Tetragonal SrMnP2 from first principles

This crystal was modelled from CaMnBi2 (P4/nmm) by replacing Ca by Sr, then replacing Bi by P.

PBEsol: plane-wave DFT (VASP), gave the structure
PET-OMat-S: machine-learned potential, relaxed for itself

Computing times, on virtual CPUs of a shared server
Method | k-points | One run
PBEsol (VASP) | 10×10×4 | 3.4 min on 2 CPUs
PET-OMat-S | n/a | under 1 s on 1 CPU
One run is the wall time to compute the 8-atom cell from scratch, at fixed geometry with those k-points, plus any analysis of its bands, orbitals and charges, which differs between methods.

A machine-learned potential finds that this structure, once disturbed, distorts and gains at least 51 meV per atom. The density of states is a broadened average over interpolated bands, and can be 20% or more from the value at the Fermi level itself. The formation energy's elemental references include antiferromagnetic fcc Mn and orthorhombic P. Bulk SrMnP2 was computed with one antiparallel order, which can lower its symmetry. At its relaxed geometry under PBEsol, the parallel order ends about 90 meV per magnetic atom lower, so the moment, gap and stability given are not the ground state's.

Formation energy (eV/atom): PBEsol gives −0.720, PET-OMat-S gives −0.720
Volume per atom (Å³): PBEsol gives 18.66, PET-OMat-S gives 19.05
Density of states at E_F (states/eV per atom): PBEsol gives 0.81

It has no band gap in PBEsol, and the states at the Fermi level are mainly Mn d. Local-orbital PBE in the program CP2K disagrees on the density of states at E_F, giving 0.22 states/eV per atom.

At 0 K, PET-OMat-S finds it unstable, with imaginary vibration at the zone centre (down to 367i cm⁻¹).

The crystal is tetragonal (P4/nmm). Its primitive cell in extended XYZ format, in Å:
8
Lattice="0 0 3.6967 -3.6967 0 0 0 -10.9221 0" pbc="T T T"
Sr -1.848 -7.925 0
Sr 0 -2.998 1.848
Mn 0 0 0
Mn -1.848 0 1.848
P 0 -5.461 0
P -1.848 -5.461 1.848
P -1.848 -1.351 0
P 0 -9.571 1.848